Computed properties of Pt2Co21B6 (Fm-3m)

Pt2Co21B6 was modelled from Fe2Co21B6 (Fm-3m; itself made from Mn2Ni21B6 by substitution) by replacing Fe by Pt.

VASP relaxed the cell in PBE, with PBE PAW potentials (B, Co, Pt), a 520 eV cutoff, Gaussian smearing of 0.1 eV. A copy was also relaxed with the machine-learned potential MACE-MPA-0 and rSCAN (VASP).

Computing times, on virtual CPUs of a shared server
Method | k-points | One run
PBE (VASP) | 5×5×5 | 3.2 min on 12 CPUs
rSCAN (VASP) | 5×5×5 | 13 min on 16 CPUs
MACE-MPA-0 | n/a | 1.1 s on 1 CPU
One run is the wall time to compute the 29-atom cell from scratch, at fixed geometry with those k-points, plus any analysis of its bands, orbitals and charges, which differs between methods.

The density of states is a broadened average over interpolated bands, and can be 20% or more from the value at the Fermi level itself. The spins were started parallel, and another order may lie lower.

{"space_group": "Fm-3m (No. 225)", "abc_angstrom": [10.505, 10.505, 10.505], "angles": [90, 90, 90], "sites": [["B", "24e", 0, 0, 0.2764], ["Pt", "8c", 0.25, 0.25, 0.25], ["Co", "4a", 0, 0, 0], ["Co", "32f", 0.1166, 0.1166, 0.3834], ["Co", "48h", 0, 0.168, 0.168]]}

Property | Method and value
Formation energy (eV/atom) | PBE gives −0.159, MACE-MPA-0 gives −0.158
Spin moment per atom (μB) | PBE gives 0.88, rSCAN gives 1.11
Volume per atom (Å³) | PBE gives 9.99, MACE-MPA-0 gives 10.08
Bulk modulus (GPa) | MACE-MPA-0 gives 244
Density of states within 0.4 eV of E_F (states/eV per atom) | PBE gives 1.15, rSCAN gives 0.95

It has no band gap in PBE, and the states at the Fermi level are mainly Co d.

At 0 K, MACE-MPA-0 finds no imaginary vibration at the zone centre.